Relaxed structures: TiO2

In TiO2, a fraction x of the Ti atoms was replaced by Ge. Every composition used one cell of 9 atoms with 3 of these sites, and the atoms and the lattice relaxed.

TiO2 (P6222), relaxed in revTPSS (VASP):
{"group": "P6_222", "cell": {"a": 5.761, "c": 6.325}, "sites": [["O", "6j", 0.2127, 0.4254, 0.5], ["Ti", "3c", 0, 0.5, "2/3"]]}

Ti2GeO6 (C222), relaxed in LDA (GPAW):
{"group": "C222", "cell": {"a": 5.612, "b": 9.639, "c": 6.144}, "sites": [["Ge", "2c", 0, 0.5, 0.5], ["O", "4g", 0, 0.2097, 0], ["O", "8l", 0.1818, 0.3971, 0.6641], ["Ti", "4k", 0.25, 0.25, 0.83]]}

Ti2GeO6 (C222), relaxed in revTPSS (VASP):
{"group": "C222", "cell": {"a": 5.688, "b": 9.719, "c": 6.208}, "sites": [["Ge", "2b", 0, 0.5, 0], ["O", "4h", 0, 0.2087, 0.5], ["O", "8l", 0.1803, 0.3978, 0.1626], ["Ti", "4k", 0.25, 0.25, 0.3294]]}

TiGe2O6 (C222), unstable to distortion according to a learned potential, relaxed in revTPSS (VASP):
{"group": "C222", "cell": {"a": 5.407, "b": 9.751, "c": 6.065}, "sites": [["Ge", "4k", 0.25, 0.25, 0.3394], ["O", "4h", 0, 0.1961, 0.5], ["O", "8l", 0.1898, 0.3923, 0.1737], ["Ti", "2b", 0, 0.5, 0]]}

TiGe2O6 (C222), unstable to distortion according to a learned potential, relaxed in LDA (CP2K):
{"group": "C222", "cell": {"a": 5.316, "b": 9.598, "c": 5.979}, "sites": [["Ge", "4k", 0.25, 0.25, 0.3395], ["O", "4h", 0, 0.198, 0.5], ["O", "8l", 0.1896, 0.3918, 0.1742], ["Ti", "2b", 0, 0.5, 0]]}

GeO2 (P6222), unstable to distortion according to a learned potential, relaxed in revTPSS (VASP):
{"group": "P6_222", "cell": {"a": 5.352, "c": 5.922}, "sites": [["Ge", "3c", 0, 0.5, "2/3"], ["O", "6j", 0.1951, 0.3901, 0.5]]}
